Crystal record: YNi4Al (Cmmm)

This crystal was built from LaNi4Ge (Cmmm; itself a constructed crystal) by replacing La by Y, then replacing Ge by Al.

Structure relaxed by r2SCAN in a DFT program. Relaxed separately: the hybrid HSE06, PBEsol and the machine-learned potential MACE-MPA-0.

Computing times, on virtual CPUs of a shared AMD EPYC server
Method | k-points | One run
r2SCAN | 10×10×10 | 90 s on 1 CPU
PBEsol | 10×10×10 | 52 s on 1 CPU
r2SCAN (second run) | 10×10×10 | 46 s on 1 CPU
HSE06 | 8×8×8 | 44 s on 6 CPUs
MACE-MPA-0 | n/a | under 1 s on 1 CPU
PBEsol+DMFT (w2dynamics) | 8×8×8 | not given
One run is the wall time to compute the 6-atom cell from scratch, at fixed geometry with those k-points, plus any analysis of its bands, orbitals and charges, which differs between methods. DMFT's k-points and times are for primitive cells, which can have fewer atoms, and one run covers its bands and all the iterations of its loop.

The properties listed below are for a state with no moment on Ni. HSE06 tends to make a metal's bands too wide and its moments too large, so a GGA is often nearer to measurement. The density of states is a broadened average over interpolated bands, and can be 20% or more from the value at the Fermi level itself.

Property | r2SCAN | HSE06 | PBEsol | MACE-MPA-0
Formation energy (eV/atom) | −0.499 | −0.493 | −0.524 | −0.512
Volume per atom (Å³) | 13.82 | 13.85 | 13.63 | 14.15
Bulk modulus (GPa) | n/a | 144 | 154 | 136
Density of states at E_F (states/eV per atom) | 0.54 | 0.33 | 0.56 | n/a
Shear modulus (GPa) | n/a | 66 | 74 | 65
Debye temperature from elasticity (K) | n/a | 427 | 449 | 422
Highest phonon at Γ (cm⁻¹) | 394 | 387 | 404 | 365

It has no band gap in r2SCAN, and the states at the Fermi level are mainly Ni d. It has none in HSE06 either. Dynamical mean-field theory (PBEsol+DMFT in w2dynamics; U = 8.5 eV and J = 0.93 eV on Ni d) describes the paramagnet at 600 K. Such results depend on U and J. The paramagnet is a Fermi liquid. It has a mass enhancement of 1.3 and no large unscreened d moment.

A sample of this composition has been made, with a cell that fits P6/mmm (Bobet et al., 2000).

At 0 K, r2SCAN finds no imaginary vibration at the zone centre.

{"space_group": "Cmmm (No. 65)", "abc_angstrom": [4.974, 8.381, 3.979], "angles": [90, 90, 90], "sites": [["Ni", "4f", 0.25, 0.25, 0.5], ["Ni", "4i", 0, 0.3312, 0], ["Al", "2c", 0, 0.5, 0.5], ["Y", "2a", 0, 0, 0]]}